Relaxed structures: ScHfSb

In ScHfSb, every Sb atom was replaced by P, As or Bi. Each began in the structure of ScHfSb, and the atoms and the lattice relaxed within its symmetry.

ScHfSb (P4/nmm), relaxed in r2SCAN (VASP):
{"group": "P4/nmm", "origin": 2, "cell": {"a": 4.203, "c": 7.763}, "sites": [["Hf", "2a", 0.25, 0.75, 0], ["Sb", "2c", 0.25, 0.25, 0.2794], ["Sc", "2c", 0.25, 0.25, 0.6594]]}

ScHfSb (P4/nmm), relaxed in PBEsol (VASP):
{"group": "P4/nmm", "origin": 2, "cell": {"a": 4.144, "c": 7.738}, "sites": [["Hf", "2a", 0.25, 0.75, 0], ["Sb", "2c", 0.25, 0.25, 0.2793], ["Sc", "2c", 0.25, 0.25, 0.6562]]}

ScHfSb (P4/nmm), relaxed in revTPSS (VASP):
{"group": "P4/nmm", "origin": 2, "cell": {"a": 4.157, "c": 7.74}, "sites": [["Hf", "2a", 0.25, 0.75, 0], ["Sb", "2c", 0.25, 0.25, 0.2779], ["Sc", "2c", 0.25, 0.25, 0.657]]}

ScHfSb (P4/nmm), relaxed in WC (SIESTA):
{"group": "P4/nmm", "origin": 2, "cell": {"a": 4.158, "c": 7.764}, "sites": [["Hf", "2a", 0.25, 0.75, 0], ["Sb", "2c", 0.25, 0.25, 0.2805], ["Sc", "2c", 0.25, 0.25, 0.6569]]}

ScHfP (P4/nmm), relaxed in PBEsol (VASP):
{"group": "P4/nmm", "origin": 2, "cell": {"a": 3.887, "c": 7.214}, "sites": [["Hf", "2a", 0.25, 0.75, 0], ["P", "2c", 0.25, 0.25, 0.2687], ["Sc", "2c", 0.25, 0.25, 0.6407]]}

ScHfAs (P4/nmm), relaxed in PBEsol (VASP):
{"group": "P4/nmm", "origin": 2, "cell": {"a": 3.951, "c": 7.432}, "sites": [["As", "2c", 0.25, 0.25, 0.274], ["Hf", "2a", 0.25, 0.75, 0], ["Sc", "2c", 0.25, 0.25, 0.644]]}

ScHfBi (P4/nmm), relaxed in PBEsol (VASP):
{"group": "P4/nmm", "origin": 2, "cell": {"a": 4.231, "c": 7.822}, "sites": [["Bi", "2c", 0.25, 0.25, 0.2869], ["Hf", "2a", 0.25, 0.75, 0], ["Sc", "2c", 0.25, 0.25, 0.6685]]}

ScHfBi (P4/nmm), relaxed in revTPSS (VASP):
{"group": "P4/nmm", "origin": 2, "cell": {"a": 4.244, "c": 7.838}, "sites": [["Bi", "2c", 0.25, 0.25, 0.2857], ["Hf", "2a", 0.25, 0.75, 0], ["Sc", "2c", 0.25, 0.25, 0.6689]]}

ScHfBi (P4/nmm), relaxed in WC (SIESTA):
{"group": "P4/nmm", "origin": 2, "cell": {"a": 4.256, "c": 7.843}, "sites": [["Bi", "2c", 0.25, 0.25, 0.2897], ["Hf", "2a", 0.25, 0.75, 0], ["Sc", "2c", 0.25, 0.25, 0.6715]]}

ScHfAs (P4/nmm), held on the lattice of ScHfSb, relaxed in r2SCAN (VASP):
{"group": "P4/nmm", "origin": 2, "cell": {"a": 4.204, "c": 7.763}, "sites": [["As", "2c", 0.25, 0.25, 0.2703], ["Hf", "2a", 0.25, 0.75, 0], ["Sc", "2c", 0.25, 0.25, 0.6515]]}

ScHfAs (P4/nmm), held on the lattice of ScHfSb, relaxed in PBEsol (VASP):
{"group": "P4/nmm", "origin": 2, "cell": {"a": 4.144, "c": 7.738}, "sites": [["As", "2c", 0.25, 0.25, 0.2686], ["Hf", "2a", 0.25, 0.75, 0], ["Sc", "2c", 0.25, 0.25, 0.6498]]}
